Relaxed structures: BaTa2O6

The amount of Cl in BaTa2O6 was varied, by putting it in place of one O atom (site 2 of 3) in cells of 36 and 18 atoms. In each cell the atoms and the lattice relaxed.

Cl substituting for O (site 2 of 3) in BaTa2O6 (Pbam), 4.17% Cl, relaxed in PBEsol (VASP):
36
Lattice="-3.9248 6.0979 0.016 -3.9246 -6.0979 -0.0394 3.8925 0.0467 10.8227" pbc="T T T"
O -5.888 1.624 0.265
O -1.963 1.847 0.324
Ta -1.967 -3.027 1.428
O -3.908 -2.716 1.532
O -3.951 3.382 1.56
Ta -1.967 3.387 1.59
Cl -1.968 -0.537 1.977
O -5.894 -0.826 2.27
O -1.972 -3.867 3.16
O -1.972 2.423 3.308
Ta -5.899 0.324 3.824
O -3.924 0.516 3.94
O -0.025 0.516 3.952
Ta -1.975 0.617 4.135
O -1.978 4.933 5.144
O -1.978 -1.092 5.159
Ba -3.901 -2.926 5.422
Ba -0.056 -2.926 5.434
O -1.98 -4.825 5.738
O -1.98 1.367 5.907
Ta 1.942 -0.237 6.982
O -3.949 -0.387 7.088
Ta -1.983 -0.356 7.064
O -0.018 -0.387 7.099
O -1.985 -2.233 7.634
O -1.985 3.862 7.563
O -1.988 0.78 8.638
O 1.937 0.801 8.652
O -0.029 -3.469 9.132
Ta -1.99 2.752 9.107
O -0.025 2.629 9.159
Ta -1.99 -3.361 9.264
O 1.931 -1.941 10.417
Ba -3.964 -0.035 10.41
Ba -0.023 -0.035 10.422
O -1.994 -1.789 10.468

Cl substituting for O (site 2 of 3) in BaTa2O6 (Pbam), 8.33% Cl, relaxed in PBEsol (VASP):
18
Lattice="3.936 0 0.0117 -0.0004 6.132 0.1329 -0.0332 0.2223 11.1344" pbc="T T T"
O 1.967 1.618 0.251
Ta 1.964 3.066 1.463
O -0.005 3.221 1.509
Cl 1.961 5.5 2.317
O 1.958 2.406 3.298
O -0.013 0.739 4.233
Ta 1.955 0.731 4.319
O 1.952 5.167 5.5
Ba -0.017 3.402 5.852
O 1.95 1.519 6.091
O -0.022 5.905 7.427
Ta 1.946 5.958 7.412
O 1.944 4.032 7.943
O 1.941 0.931 8.893
O -0.028 2.795 9.473
Ta 1.94 2.861 9.498
O 1.936 4.345 10.827
Ba -0.032 6.169 10.803
